Relaxed structures from a DFT study of Co on Zn's site in ZnSe (F-43m)

They can include metastable forms and reference structures, such as a clean host or a free molecule. Learned potentials proposed many of the starting structures, and made any amorphous part.

A periodic cell (CoSe27Zn26, charge +1, net moment 2 μB), relaxed in r2SCAN:
54
Lattice="-8.4998 0 8.4998 0 8.4998 8.4998 -8.4998 8.4998 0" pbc="T T T"
Zn -5.664 5.671 0.009
Zn -2.833 0.033 2.833
Zn -5.665 2.839 2.835
Zn -8.491 5.67 2.836
Zn -2.839 5.676 2.838
Se -4.249 4.238 4.251
Se -7.08 7.077 4.25
Se -9.907 9.909 4.253
Zn -5.667 0.032 5.666
Zn -8.498 2.845 5.67
Zn -2.836 2.838 5.664
Zn -11.333 5.68 5.667
Zn -5.661 5.676 5.661
Zn -0.01 5.671 5.663
Zn -8.495 8.502 5.671
Se -7.08 4.249 7.081
Se -9.915 7.078 7.085
Se -4.248 7.078 7.081
Se -12.747 9.909 7.092
Se -7.081 9.914 7.083
Se -9.918 12.736 7.081
Zn -11.328 2.845 8.502
Zn -5.67 2.846 8.496
Zn -8.499 5.675 8.499
Zn -2.836 5.672 8.488
Zn -11.329 8.502 8.505
Zn -5.671 8.503 8.494
Zn -8.5 11.337 8.5
Co -8.496 16.974 8.504
Se -9.918 4.25 9.92
Se -12.749 7.077 9.919
Se -7.083 7.079 9.917
Se -15.604 9.886 9.895
Se -9.917 9.914 9.918
Se -4.251 9.91 9.909
Se -12.75 12.746 9.919
Se -7.08 12.736 9.919
Se -9.9 15.588 9.902
Zn -8.503 2.846 11.33
Zn -5.667 5.681 11.332
Zn -14.165 8.512 11.335
Zn -8.505 8.503 11.328
Zn -11.333 11.342 11.333
Se -7.091 9.91 12.748
Se -15.579 12.746 12.748
Se -9.917 7.077 12.751
Se -12.748 9.92 12.751
Se -9.919 12.746 12.753
Se -12.748 15.584 12.75
Zn -11.331 8.513 14.166
Zn -14.166 11.343 14.167
Se -9.889 9.883 15.61
Se -12.746 12.746 15.582
Se -15.597 15.588 15.599

A periodic cell (CoSe27Zn26, charge +1, net moment 4 μB), relaxed in r2SCAN:
54
Lattice="-8.4998 0 8.4998 0 8.4998 8.4998 -8.4998 8.4998 0" pbc="T T T"
Co -8.496 8.492 0.004
Zn -2.832 0.005 2.831
Zn -5.667 2.842 2.835
Zn -8.5 5.677 2.829
Se -7.084 7.076 4.249
Se -9.914 9.911 4.248
Se -4.249 4.246 4.251
Zn -5.668 0.005 5.668
Zn -8.498 2.842 5.668
Zn -2.833 2.841 5.665
Zn -11.335 5.677 5.664
Zn -5.664 5.676 5.663
Zn -8.501 8.511 5.665
Se -7.082 4.249 7.083
Se -9.917 7.078 7.083
Se -4.247 7.076 7.085
Se -12.751 9.911 7.084
Se -7.082 9.91 7.084
Se -9.918 12.74 7.08
Zn -11.329 2.841 8.503
Zn -5.669 2.841 8.497
Zn -14.17 5.675 8.5
Zn -8.5 5.677 8.499
Zn -2.83 5.675 8.498
Zn -11.335 8.512 8.498
Zn -5.665 8.511 8.501
Zn -8.5 11.344 8.499
Se -9.915 4.249 9.918
Se -12.751 7.076 9.915
Se -7.081 7.078 9.919
Se -15.599 9.886 9.9
Se -9.916 9.91 9.917
Se -4.248 9.912 9.917
Se -12.751 12.741 9.915
Se -7.08 12.741 9.921
Se -9.904 15.595 9.903
Zn -8.502 2.842 11.331
Zn -11.336 5.676 11.335
Zn -5.665 5.676 11.335
Zn -14.166 8.511 11.333
Zn -8.499 8.511 11.334
Zn -11.333 11.344 11.332
Se -15.583 12.742 12.748
Se -9.913 7.075 12.752
Se -12.748 9.914 12.752
Se -7.084 9.912 12.753
Se -9.916 12.741 12.754
Se -12.749 15.58 12.75
Zn -8.5 5.676 14.171
Zn -11.33 8.509 14.168
Zn -14.166 11.344 14.166
Se -9.895 9.883 15.605
Se -12.744 12.74 15.585
Se -15.593 15.596 15.598

A periodic cell (CoSe27Zn26, charge +3), relaxed in r2SCAN:
54
Lattice="-8.4998 0 8.4998 0 8.4998 8.4998 -8.4998 8.4998 0" pbc="T T T"
Zn -5.647 5.649 0.044
Zn -2.849 2.844 0.067
Zn -0.067 2.845 2.85
Zn -5.667 2.858 2.833
Zn -2.847 5.671 2.842
Zn -5.661 8.455 2.839
Zn -2.872 0.057 2.868
Zn -8.459 5.649 2.854
Se -4.25 4.244 4.25
Se -7.095 7.086 4.255
Se -9.913 9.899 4.269
Zn -5.631 0.056 5.627
Zn -8.436 2.844 5.65
Zn -0.047 5.649 5.641
Zn -2.837 2.855 5.662
Zn -11.317 5.661 5.682
Zn -5.658 5.671 5.652
Zn -8.502 8.495 5.696
Zn -2.845 8.453 5.655
Zn -5.678 11.314 5.676
Se -7.088 4.254 7.087
Se -9.915 7.069 7.083
Se -4.26 7.086 7.094
Se -12.731 9.898 7.088
Se -7.086 9.909 7.085
Se -9.904 12.741 7.096
Zn -5.651 2.844 8.431
Zn -2.857 5.65 8.451
Zn -8.5 5.689 8.5
Zn -11.302 8.495 8.497
Zn -5.701 8.497 8.501
Zn -8.501 11.308 8.498
Co -8.493 16.906 8.506
Se -15.724 9.792 9.774
Se -9.912 4.253 9.913
Se -12.743 7.087 9.905
Se -7.084 7.07 9.916
Se -9.915 9.909 9.914
Se -4.269 9.9 9.912
Se -12.756 12.726 9.921
Se -7.098 12.742 9.902
Se -9.854 15.677 9.85
Zn -5.683 5.664 11.316
Zn -8.5 8.497 11.3
Zn -11.323 11.314 11.321
Se -9.906 7.085 12.741
Se -12.751 9.915 12.749
Se -7.088 9.9 12.73
Se -15.577 12.726 12.745
Se -9.922 12.725 12.755
Se -12.749 15.549 12.75
Se -12.743 12.725 15.578
Se -15.648 15.676 15.645
Se -9.769 9.778 15.733

A periodic cell (CoSe27Zn26, charge +3, net moment 2 μB), relaxed in r2SCAN:
54
Lattice="-8.4998 0 8.4998 0 8.4998 8.4998 -8.4998 8.4998 0" pbc="T T T"
Zn -2.845 2.839 0.017
Zn -2.851 0.036 2.85
Zn -0.025 2.839 2.843
Zn -5.667 2.859 2.834
Zn -8.478 5.686 2.845
Zn -2.832 5.663 2.831
Zn -5.652 8.5 2.848
Se -4.247 4.245 4.253
Se -7.077 7.076 4.264
Se -9.915 9.907 4.263
Zn -5.649 0.036 5.647
Zn -8.485 2.84 5.654
Zn -2.833 2.857 5.667
Zn -11.33 5.676 5.669
Zn -5.669 5.663 5.669
Zn -8.5 8.511 5.681
Zn -5.673 11.345 5.673
Se -7.092 4.23 7.091
Se -9.916 7.066 7.084
Se -4.262 7.079 7.081
Se -12.736 9.907 7.084
Se -7.085 9.909 7.088
Se -9.91 12.75 7.088
Zn -5.658 2.838 8.473
Zn -14.155 5.686 8.522
Zn -8.499 5.68 8.5
Zn -2.844 5.685 8.472
Zn -11.319 8.512 8.499
Zn -5.679 8.513 8.504
Zn -8.497 11.351 8.502
Co -8.497 16.983 8.502
Se -9.908 4.231 9.908
Se -12.735 7.076 9.921
Se -7.082 7.068 9.918
Se -15.609 9.849 9.89
Se -9.912 9.908 9.913
Se -4.26 9.909 9.919
Se -12.747 12.739 9.916
Se -7.084 12.75 9.916
Se -9.889 15.619 9.894
Zn -5.671 5.674 11.328
Zn -8.497 8.513 11.32
Zn -11.326 11.345 11.327
Se -9.918 7.079 12.738
Se -7.082 9.909 12.741
Se -9.919 12.739 12.747
Se -12.749 15.567 12.749
Se -12.749 9.916 12.751
Se -15.583 12.739 12.752
Zn -8.525 5.686 14.155
Zn -11.343 8.502 14.156
Se -9.885 9.852 15.615
Se -12.751 12.739 15.582
Se -15.604 15.619 15.611

A periodic cell (CoSe27Zn26, charge -1, net moment 2 μB), relaxed in r2SCAN:
54
Lattice="-8.4998 0 8.4998 0 8.4998 8.4998 -8.4998 8.4998 0" pbc="T T T"
Se -4.244 4.239 4.249
Se -9.914 9.912 4.247
Se -7.079 7.068 4.254
Zn -5.672 5.659 5.674
Zn -8.498 8.502 5.657
Zn -11.331 11.328 5.671
Se -7.084 4.225 7.089
Se -9.911 7.074 7.088
Se -4.249 7.066 7.086
Se -12.754 9.906 7.087
Se -7.083 9.913 7.084
Se -9.917 12.746 7.079
Co -8.516 0.119 8.489
Zn -8.502 5.65 8.502
Zn -11.341 8.5 8.503
Zn -5.657 8.505 8.497
Zn -14.176 11.311 8.54
Zn -8.499 11.352 8.5
Zn -11.292 14.204 8.536
Se -9.915 4.221 9.919
Se -12.748 7.068 9.918
Se -7.083 7.076 9.912
Se -15.569 9.88 9.928
Se -9.914 9.913 9.916
Se -4.244 9.909 9.921
Se -7.075 12.746 9.922
Se -12.742 12.758 9.917
Se -9.863 15.63 9.871
Zn -11.322 5.665 11.326
Zn -14.164 8.514 11.335
Zn -8.503 8.5 11.34
Zn -16.958 11.31 11.324
Zn -11.338 11.345 11.336
Zn -5.67 11.328 11.333
Zn -14.163 14.166 11.338
Zn -8.532 14.203 11.298
Zn -11.298 16.964 11.302
Se -9.919 12.758 12.741
Se -12.749 15.581 12.747
Se -9.912 7.069 12.755
Se -12.749 9.918 12.751
Se -7.083 9.903 12.755
Se -15.583 12.755 12.759
Zn -11.339 8.512 14.163
Zn -14.162 11.346 14.163
Zn -8.534 11.322 14.165
Zn -16.96 14.207 14.208
Zn -11.339 14.168 14.16
Zn -14.197 16.961 14.199
Se -9.939 9.904 15.555
Se -12.757 12.758 15.583
Se -15.63 15.636 15.639
Zn -11.332 11.319 16.964
Zn -14.203 14.205 16.965

A periodic cell (CoSe27Zn26, charge -3), relaxed in r2SCAN with forces of up to 0.18 eV/Å left:
54
Lattice="-8.4998 0 8.4998 0 8.4998 8.4998 -8.4998 8.4998 0" pbc="T T T"
Zn -5.67 2.857 2.826
Se -7.083 7.092 4.232
Se -9.916 9.928 4.242
Se -4.24 4.276 4.258
Zn -8.494 8.513 5.645
Zn -5.677 5.703 5.692
Zn -11.313 11.356 5.685
Se -7.071 4.225 7.092
Se -9.909 7.083 7.089
Se -4.214 7.091 7.1
Se -12.755 9.93 7.086
Se -7.074 9.929 7.087
Se -9.907 12.792 7.095
Zn -8.494 5.638 8.505
Zn -11.352 8.513 8.505
Zn -5.633 8.515 8.504
Zn -8.493 11.376 8.506
Co -8.485 16.945 8.515
Zn -14.219 11.277 8.61
Zn -11.27 14.231 8.599
Se -15.714 9.787 9.785
Se -9.817 15.711 9.839
Se -9.909 4.225 9.926
Se -12.765 7.091 9.916
Se -7.077 7.087 9.921
Se -9.911 9.928 9.926
Se -4.227 9.928 9.929
Se -12.75 12.756 9.922
Se -7.08 12.789 9.921
Zn -11.305 5.704 11.323
Zn -14.222 8.607 11.274
Zn -16.892 11.276 11.279
Zn -14.154 14.155 11.347
Zn -8.583 14.228 11.29
Zn -11.289 16.946 11.303
Zn -8.494 8.514 11.367
Zn -11.35 11.362 11.366
Se -15.578 12.754 12.748
Se -9.899 7.092 12.787
Se -12.742 9.915 12.756
Se -7.068 9.928 12.77
Se -9.904 12.75 12.768
Se -12.745 15.572 12.756
Zn -14.134 11.361 14.147
Zn -11.262 8.616 14.239
Zn -8.59 11.273 14.24
Zn -16.9 14.231 14.231
Zn -11.337 14.15 14.162
Zn -14.197 16.949 14.212
Se -12.734 12.75 15.595
Se -9.762 9.781 15.74
Se -15.659 15.71 15.684
Zn -11.261 11.276 16.906
Zn -14.212 14.226 16.919

A periodic cell (CoSe27Zn26, charge -3, net moment 2 μB), relaxed in r2SCAN with forces of up to 0.13 eV/Å left:
54
Lattice="-8.4998 0 8.4998 0 8.4998 8.4998 -8.4998 8.4998 0" pbc="T T T"
Zn -2.825 5.659 2.834
Zn -5.656 8.498 2.844
Se -9.911 9.906 4.246
Se -4.246 4.233 4.254
Se -7.082 7.061 4.253
Zn -11.335 5.671 5.665
Zn -5.666 5.659 5.675
Zn -8.495 8.498 5.659
Zn -2.846 8.496 5.65
Zn -11.329 11.325 5.672
Se -7.079 4.226 7.088
Se -9.913 7.077 7.088
Se -4.245 7.065 7.089
Se -12.756 9.905 7.087
Se -7.08 9.912 7.083
Se -9.915 12.745 7.083
Co -8.523 0.184 8.477
Zn -8.498 5.656 8.5
Zn -11.342 8.499 8.504
Zn -5.655 8.501 8.498
Zn -14.187 11.303 8.538
Zn -8.497 11.344 8.502
Zn -11.289 14.206 8.537
Se -9.911 4.228 9.92
Se -12.747 7.061 9.917
Se -7.084 7.079 9.916
Se -15.553 9.867 9.946
Se -9.916 9.912 9.918
Se -4.24 9.907 9.919
Se -7.078 12.748 9.921
Se -12.745 12.751 9.909
Se -9.855 15.639 9.858
Zn -8.501 8.502 11.343
Zn -16.963 11.303 11.312
Zn -11.335 11.345 11.335
Zn -5.668 11.326 11.333
Zn -14.164 14.167 11.334
Zn -8.534 14.208 11.291
Zn -11.292 16.964 11.296
Se -12.751 9.923 12.749
Se -9.912 12.758 12.743
Se -12.749 15.589 12.749
Se -9.909 7.064 12.753
Se -7.08 9.906 12.76
Se -15.589 12.751 12.752
Zn -14.163 11.347 14.164
Zn -8.526 11.321 14.176
Zn -16.96 14.207 14.209
Zn -14.204 16.962 14.206
Se -9.967 9.904 15.531
Se -12.756 12.759 15.589
Se -15.643 15.641 15.645
Zn -11.322 11.321 16.973
Zn -14.209 14.209 16.965

A periodic cell (CoSe27Zn26, charge -2, net moment 1 μB), relaxed in r2SCAN with forces of up to 0.12 eV/Å left:
54
Lattice="-8.4998 0 8.4998 0 8.4998 8.4998 -8.4998 8.4998 0" pbc="T T T"
Zn -5.662 2.835 2.839
Se -4.24 4.243 4.262
Se -7.076 7.072 4.259
Se -9.903 9.914 4.253
Zn -11.331 5.672 5.669
Zn -5.664 5.668 5.681
Zn -8.488 8.506 5.667
Zn -11.324 11.331 5.677
Se -7.072 4.235 7.097
Se -9.907 7.081 7.094
Se -4.239 7.071 7.094
Se -12.748 9.913 7.097
Se -7.071 9.919 7.092
Se -9.911 12.752 7.087
Co -8.505 0.181 8.489
Zn -8.492 5.665 8.508
Zn -11.334 8.507 8.511
Zn -5.646 8.506 8.505
Zn -14.177 11.317 8.548
Zn -8.493 11.354 8.505
Zn -11.283 14.215 8.544
Se -9.903 4.237 9.928
Se -12.74 7.072 9.923
Se -7.074 7.083 9.926
Se -9.907 9.918 9.927
Se -4.234 9.916 9.925
Se -12.733 12.758 9.918
Se -7.072 12.752 9.928
Se -9.852 15.647 9.868
Se -15.55 9.884 9.951
Zn -11.32 5.668 11.337
Zn -14.153 8.512 11.346
Zn -16.954 11.317 11.323
Zn -11.329 11.35 11.347
Zn -14.153 14.17 11.344
Zn -8.529 14.215 11.297
Zn -11.288 16.973 11.304
Zn -8.495 8.507 11.353
Se -9.904 7.069 12.759
Se -12.743 9.924 12.757
Se -7.074 9.915 12.766
Se -15.579 12.758 12.764
Se -9.902 12.763 12.751
Se -12.741 15.594 12.757
Zn -11.333 8.508 14.163
Zn -8.523 11.328 14.186
Zn -14.151 11.352 14.17
Zn -16.952 14.214 14.215
Zn -14.195 16.971 14.21
Se -9.95 9.906 15.549
Se -12.749 12.764 15.598
Se -15.632 15.648 15.648
Zn -11.312 11.329 16.978
Zn -14.203 14.216 16.97

A periodic cell (CoSe27Zn26, net moment 3 μB), relaxed in r2SCAN:
54
Lattice="-8.4998 0 8.4998 0 8.4998 8.4998 -8.4998 8.4998 0" pbc="T T T"
Zn -2.836 0.01 2.835
Zn -5.663 2.84 2.834
Zn -8.499 5.671 2.836
Se -4.251 4.251 4.251
Se -7.082 7.081 4.252
Se -9.914 9.914 4.253
Zn -5.667 0.014 5.666
Zn -8.499 2.834 5.675
Zn -2.834 2.842 5.662
Zn -11.331 5.671 5.667
Zn -5.665 5.676 5.666
Zn -8.499 8.505 5.668
Se -7.082 4.253 7.083
Se -9.917 7.082 7.084
Se -4.25 7.084 7.085
Se -12.743 9.916 7.084
Se -7.083 9.915 7.084
Se -9.917 12.743 7.084
Zn -11.326 2.838 8.501
Zn -5.674 2.835 8.496
Zn -14.163 5.67 8.504
Zn -8.5 5.675 8.498
Zn -2.836 5.671 8.497
Zn -11.332 8.507 8.5
Zn -5.669 8.505 8.499
Zn -8.499 11.338 8.5
Co -8.494 16.973 8.502
Se -9.915 4.253 9.917
Se -12.744 7.081 9.919
Se -7.083 7.081 9.918
Se -15.602 9.898 9.9
Se -9.915 9.916 9.917
Se -4.25 9.913 9.914
Se -12.751 12.742 9.917
Se -7.081 12.743 9.921
Se -9.91 15.59 9.91
Zn -8.502 2.839 11.328
Zn -11.334 5.673 11.335
Zn -5.667 5.671 11.33
Zn -14.169 8.51 11.33
Zn -8.5 8.507 11.331
Zn -11.333 11.339 11.333
Se -9.916 7.083 12.747
Se -12.749 9.918 12.75
Se -7.083 9.917 12.746
Se -15.578 12.746 12.749
Se -9.914 12.742 12.754
Se -12.751 15.577 12.754
Zn -8.504 5.67 14.162
Zn -11.329 8.511 14.169
Zn -14.165 11.339 14.166
Se -9.896 9.893 15.608
Se -12.746 12.746 15.582
Se -15.587 15.584 15.589

A periodic cell (CoSe27Zn26, charge +2, net moment 1 μB), relaxed in r2SCAN with forces of up to 0.10 eV/Å left:
54
Lattice="-8.4998 0 8.4998 0 8.4998 8.4998 -8.4998 8.4998 0" pbc="T T T"
Zn -2.845 2.84 0.013
Zn -2.858 0.05 2.848
Zn -0.031 2.841 2.838
Zn -5.671 2.865 2.831
Zn -8.48 5.685 2.847
Zn -5.656 8.498 2.843
Se -4.25 4.252 4.25
Se -7.079 7.085 4.262
Se -9.917 9.915 4.265
Zn -5.65 0.05 5.639
Zn -8.491 2.84 5.655
Zn -2.834 2.866 5.665
Zn -11.331 5.676 5.669
Zn -5.672 5.666 5.665
Zn -8.499 8.507 5.682
Zn -5.675 11.344 5.669
Se -7.095 4.237 7.087
Se -9.919 7.076 7.081
Se -4.268 7.089 7.076
Se -12.734 9.914 7.082
Se -7.086 9.922 7.083
Se -9.91 12.761 7.089
Zn -5.661 2.841 8.466
Zn -14.154 5.687 8.521
Zn -8.503 5.682 8.496
Zn -2.851 5.689 8.465
Zn -11.317 8.508 8.501
Zn -5.687 8.51 8.498
Zn -8.498 11.345 8.501
Co -8.499 16.972 8.5
Se -9.913 4.238 9.905
Se -12.736 7.084 9.92
Se -7.086 7.076 9.914
Se -15.615 9.857 9.884
Se -9.916 9.922 9.913
Se -4.266 9.919 9.912
Se -12.751 12.748 9.912
Se -7.088 12.761 9.911
Se -9.896 15.624 9.895
Zn -11.334 5.667 11.329
Zn -5.675 5.676 11.322
Zn -8.502 8.51 11.312
Zn -11.331 11.343 11.323
Se -9.924 7.09 12.734
Se -12.753 9.925 12.746
Se -7.089 9.919 12.735
Se -15.585 12.748 12.748
Se -9.922 12.748 12.744
Se -12.751 15.575 12.746
Zn -8.53 5.688 14.146
Zn -11.349 8.504 14.151
Se -9.885 9.855 15.615
Se -12.754 12.748 15.579
Se -15.603 15.624 15.603

A periodic cell (CoSe27Zn26, charge +2, net moment 3 μB), relaxed in r2SCAN:
54
Lattice="-8.4998 0 8.4998 0 8.4998 8.4998 -8.4998 8.4998 0" pbc="T T T"
Zn -5.666 5.673 0.011
Co -8.496 8.491 0.004
Zn -2.83 0.02 2.83
Zn -5.664 2.843 2.837
Zn -8.489 5.674 2.834
Se -9.91 9.907 4.248
Se -4.249 4.239 4.251
Se -7.08 7.074 4.25
Zn -5.669 0.02 5.669
Zn -2.835 2.842 5.663
Zn -8.495 2.853 5.665
Zn -11.334 5.682 5.666
Zn -5.663 5.678 5.662
Zn -0.012 5.674 5.666
Zn -8.498 8.511 5.668
Se -7.082 4.246 7.084
Se -9.917 7.076 7.085
Se -4.249 7.075 7.081
Se -12.751 9.908 7.087
Se -7.081 9.906 7.084
Se -9.919 12.731 7.08
Zn -11.331 2.85 8.505
Zn -5.666 2.85 8.494
Zn -8.499 5.682 8.5
Zn -2.834 5.674 8.487
Zn -11.334 8.512 8.5
Zn -5.666 8.512 8.499
Zn -8.5 11.342 8.499
Se -9.915 4.247 9.917
Se -12.75 7.074 9.919
Se -7.081 7.077 9.917
Se -15.606 9.884 9.895
Se -9.916 9.906 9.917
Se -4.247 9.908 9.914
Se -12.749 12.742 9.918
Se -7.079 12.731 9.921
Se -9.894 15.585 9.895
Zn -8.505 2.853 11.335
Zn -11.338 5.678 11.336
Zn -5.667 5.681 11.332
Zn -14.166 8.516 11.333
Zn -8.501 8.511 11.332
Zn -11.333 11.345 11.332
Se -9.917 7.074 12.75
Se -12.749 15.579 12.749
Se -12.748 9.913 12.752
Se -7.087 9.907 12.753
Se -15.58 12.743 12.75
Se -9.919 12.741 12.752
Zn -11.33 8.514 14.168
Zn -14.167 11.345 14.167
Se -9.887 9.88 15.609
Se -12.746 12.74 15.582
Se -15.604 15.585 15.606

A periodic cell (CoSe64Zn63, charge -1, net moment 2 μB), relaxed in r2SCAN:
128
Lattice="-11.333 0 11.333 0 11.333 11.333 -11.333 11.333 0" pbc="T T T"
Se -9.913 9.91 4.247
Se -12.75 12.746 4.242
Se -4.248 4.244 4.25
Se -7.082 7.08 4.251
Zn -11.33 11.333 5.648
Zn -5.666 5.666 5.667
Zn -8.507 8.504 5.663
Zn -14.156 14.158 5.659
Se -7.083 4.245 7.085
Se -9.915 7.075 7.086
Se -4.249 7.08 7.084
Se -12.747 9.915 7.081
Se -7.08 9.911 7.083
Se -15.583 12.747 7.084
Se -9.916 12.747 7.081
Se -12.748 15.583 7.083
Zn -8.509 5.651 8.511
Zn -11.335 8.496 8.498
Zn -5.66 8.504 8.51
Zn -14.167 11.33 8.498
Zn -8.495 11.336 8.496
Zn -17.008 14.158 8.51
Zn -11.328 14.171 8.498
Zn -14.156 17.011 8.51
Se -9.916 4.226 9.921
Se -12.746 7.074 9.919
Se -7.084 7.076 9.917
Se -15.584 9.914 9.919
Se -9.915 9.914 9.916
Se -4.242 9.909 9.919
Se -18.424 12.745 9.918
Se -12.749 12.749 9.917
Se -7.079 12.748 9.917
Se -15.583 15.583 9.918
Se -9.916 15.588 9.918
Se -12.749 18.427 9.916
Co -11.36 0.135 11.308
Zn -11.333 5.64 11.334
Zn -14.168 8.495 11.331
Zn -8.498 8.496 11.336
Zn -17.018 11.333 11.336
Zn -11.333 11.333 11.333
Zn -5.647 11.335 11.331
Zn -14.168 14.171 11.338
Zn -8.497 14.172 11.329
Zn -16.994 17.005 11.343
Zn -11.332 17.026 11.334
Zn -19.851 14.133 11.374
Zn -14.119 19.878 11.373
Se -9.918 7.075 12.748
Se -7.08 9.915 12.748
Se -18.413 15.584 12.75
Se -12.748 15.587 12.749
Se -15.574 18.425 12.746
Se -12.685 21.308 12.694
Se -12.746 4.225 12.751
Se -15.58 7.075 12.752
Se -18.42 9.91 12.752
Se -12.75 9.913 12.751
Se -21.241 12.712 12.759
Se -15.585 12.747 12.75
Se -9.916 12.749 12.75
Se -4.24 12.745 12.752
Se -7.081 15.583 12.75
Se -9.913 18.426 12.752
Zn -11.367 19.876 14.126
Zn -14.122 22.625 14.125
Zn -14.155 5.651 14.157
Zn -17.004 8.504 14.159
Zn -11.331 8.496 14.168
Zn -14.17 11.335 14.171
Zn -8.498 11.331 14.168
Zn -19.832 11.351 14.167
Zn -22.626 14.134 14.15
Zn -17.003 14.171 14.171
Zn -11.337 14.172 14.169
Zn -5.658 14.158 14.158
Zn -19.829 16.996 14.169
Zn -14.167 17.013 14.168
Zn -8.508 17.01 14.158
Zn -16.99 19.833 14.167
Se -12.749 7.076 15.583
Se -15.583 9.91 15.586
Se -9.918 9.915 15.586
Se -12.749 12.748 15.586
Se -7.082 12.747 15.584
Se -18.405 12.753 15.593
Se -21.248 15.584 15.587
Se -15.581 15.587 15.582
Se -9.916 15.583 15.586
Se -18.415 18.418 15.583
Se -12.746 18.424 15.576
Se -15.577 21.253 15.578
Zn -14.157 8.504 17.007
Zn -17 11.339 16.999
Zn -11.335 11.334 17.018
Zn -19.828 14.171 16.996
Zn -14.17 14.171 17.003
Zn -8.509 14.158 17.008
Zn -22.657 17.006 17.005
Zn -16.999 17.003 16.999
Zn -11.341 17.008 16.993
Zn -19.831 19.833 17.008
Zn -14.167 19.833 16.991
Zn -16.999 22.66 17
Se -12.747 9.909 18.424
Se -9.915 12.744 18.426
Se -15.593 12.752 18.406
Se -18.416 15.587 18.418
Se -12.751 15.59 18.408
Se -21.253 18.425 18.425
Se -15.583 18.418 18.416
Se -18.421 21.253 18.422
Zn -14.171 11.345 19.828
Zn -11.363 14.15 19.838
Zn -16.996 14.171 19.829
Zn -19.831 17.013 19.832
Zn -14.169 16.998 19.829
Zn -17.008 19.833 19.832
Zn -22.625 19.879 19.88
Zn -19.874 22.624 19.877
Se -12.783 12.75 21.215
Se -15.591 15.591 21.248
Se -18.422 18.424 21.253
Se -21.305 21.309 21.315
Zn -14.161 14.151 22.635
Zn -19.872 19.876 22.631
Zn -17.006 17.008 22.658

A periodic cell (CoSe64Zn63, net moment 3 μB), relaxed in r2SCAN:
128
Lattice="-11.333 0 11.333 0 11.333 11.333 -11.333 11.333 0" pbc="T T T"
Zn -5.665 2.834 2.831
Zn -8.502 5.671 2.831
Zn -11.336 8.506 2.829
Se -4.248 4.248 4.249
Se -7.083 7.082 4.249
Se -9.916 9.916 4.246
Se -12.749 12.747 4.245
Zn -5.666 0 5.666
Zn -8.503 2.833 5.669
Zn -2.831 2.833 5.664
Zn -11.335 5.666 5.669
Zn -5.666 5.669 5.666
Zn -14.166 8.502 5.666
Zn -8.501 8.504 5.664
Zn -11.333 11.335 5.662
Se -7.083 4.247 7.084
Se -9.915 7.082 7.083
Se -4.248 7.082 7.084
Se -12.748 9.916 7.082
Se -7.082 9.915 7.083
Se -15.583 12.749 7.083
Se -9.917 12.747 7.082
Se -12.75 15.582 7.083
Zn -11.337 2.825 8.51
Zn -5.67 2.832 8.503
Zn -14.166 5.667 8.501
Zn -8.502 5.666 8.501
Zn -2.83 5.671 8.502
Zn -17 8.502 8.501
Zn -11.333 8.502 8.499
Zn -5.665 8.504 8.5
Zn -14.167 11.335 8.499
Zn -8.499 11.336 8.499
Zn -11.333 14.169 8.499
Zn -8.501 17.002 8.501
Se -9.916 4.243 9.918
Se -12.748 7.081 9.918
Se -7.082 7.081 9.915
Se -15.583 9.916 9.918
Se -9.916 9.915 9.916
Se -4.246 9.915 9.916
Se -18.423 12.746 9.918
Se -12.75 12.749 9.916
Se -7.081 12.747 9.918
Se -15.583 15.582 9.915
Se -9.917 15.582 9.918
Se -12.747 18.42 9.918
Zn -16.997 5.666 11.331
Zn -11.334 5.665 11.333
Zn -5.669 5.667 11.335
Zn -14.167 8.502 11.333
Zn -8.499 8.502 11.333
Zn -2.828 8.508 11.336
Zn -17.004 11.335 11.333
Zn -11.333 11.335 11.333
Zn -5.662 11.335 11.333
Zn -19.843 14.158 11.338
Zn -14.167 14.169 11.333
Zn -8.499 14.169 11.332
Zn -11.333 17.005 11.333
Co -11.335 22.656 11.335
Se -12.749 4.242 12.75
Se -9.917 7.081 12.749
Se -18.422 9.916 12.748
Se -7.082 9.916 12.749
Se -21.272 12.719 12.724
Se -15.584 12.747 12.748
Se -18.42 15.576 12.75
Se -12.748 15.582 12.749
Se -15.581 18.416 12.748
Se -9.917 18.42 12.748
Se -12.726 21.263 12.728
Se -15.583 7.082 12.751
Se -12.75 9.915 12.75
Se -9.916 12.749 12.75
Se -4.246 12.748 12.751
Se -7.083 15.582 12.751
Zn -14.164 5.667 14.164
Zn -8.501 5.667 14.166
Zn -17.003 8.505 14.164
Zn -11.333 8.502 14.167
Zn -5.666 8.502 14.165
Zn -19.841 11.341 14.158
Zn -14.167 11.336 14.167
Zn -8.499 11.335 14.166
Zn -2.824 11.331 14.156
Zn -22.661 14.156 14.154
Zn -17.001 14.167 14.166
Zn -11.333 14.169 14.167
Zn -14.166 17.002 14.166
Se -12.75 7.082 15.584
Se -15.583 9.915 15.583
Se -9.917 9.916 15.584
Se -18.419 12.747 15.58
Se -12.748 12.747 15.585
Se -7.083 12.749 15.584
Se -21.251 15.575 15.577
Se -15.583 15.581 15.583
Se -9.915 15.582 15.584
Se -18.416 18.414 15.583
Se -12.748 18.415 15.583
Se -15.579 21.249 15.579
Zn -11.331 5.667 16.997
Zn -14.164 8.505 17.002
Zn -8.501 8.502 17
Zn -16.999 11.338 17
Zn -11.333 11.335 17.004
Zn -19.833 14.168 16.998
Zn -14.167 14.168 17.001
Zn -17 17.001 17
Se -12.748 9.916 18.423
Se -15.578 12.746 18.421
Se -9.916 12.746 18.423
Se -18.416 15.581 18.417
Se -12.75 15.576 18.422
Se -21.251 18.416 18.418
Se -15.583 18.415 18.417
Se -18.418 21.247 18.418
Zn -11.328 8.509 19.839
Zn -14.157 11.342 19.842
Zn -16.998 14.168 19.833
Zn -19.841 22.662 19.841
Se -12.723 12.722 21.272
Se -15.576 15.574 21.252
Se -18.417 18.415 21.252
Se -21.272 21.269 21.275
Zn -14.154 14.155 22.661
Zn -19.838 19.841 22.661
